Computed properties of NbTi3O8 (Cmmm)

NbTi3O8 was modelled from NbV3O8 (Cmmm; itself made from VO2 by substitution) by replacing V by Ti.

VASP relaxed the cell in PBEsol, with PBE PAW potentials (O, Ti_sv, Nb_sv), a 520 eV cutoff, Gaussian smearing of 0.1 eV. A copy was also relaxed with the machine-learned potential MACE-MPA-0.

Computing times, on virtual CPUs of a shared server
Method | k-points | One run
PBEsol (VASP) | 7×7×6 | 2.4 min on 6 CPUs
r2SCAN (VASP) | 7×7×6 | 5.3 min on 6 CPUs
MACE-MPA-0 | n/a | under 1 s on 1 CPU
One run is the wall time to compute the 12-atom cell from scratch, at fixed geometry with those k-points, plus any analysis of its bands, orbitals and charges, which differs between methods.

The density of states is a broadened average over interpolated bands, and can be 20% or more from the value at the Fermi level itself. The orbitals' densities at the program's own Fermi level add up to more than the PBEsol density of states. Two such values in three are over 10% too low, and some by half.

Formation energy (eV/atom): PBEsol gives −3.035
Volume per atom (Å³): PBEsol gives 10.71, MACE-MPA-0 gives 11.15
Bulk modulus (GPa): MACE-MPA-0 gives 187
Density of states within 0.4 eV of E_F (states/eV per atom): PBEsol gives 0.36

It has no band gap in PBEsol, and the states at the Fermi level are mainly Ti d and Nb d.

At 0 K, MACE-MPA-0 finds it unstable, with imaginary vibration at the zone centre (down to 41i cm⁻¹).

data_NbTi3O8
_symmetry_space_group_name_H-M 'Cmmm'
_symmetry_Int_Tables_number 65
_cell_length_a 6.557
_cell_length_b 6.609
_cell_length_c 5.93
_cell_angle_alpha 90
_cell_angle_beta 90
_cell_angle_gamma 90
loop_
_atom_site_label
_atom_site_fract_x
_atom_site_fract_y
_atom_site_fract_z
O1 0.3038 0 0
O2 0 0.1986 0.2483
O3 0.305 0 0.5
Ti1 0 0 0
Ti2 0 0.5 0.2447
Nb1 0 0 0.5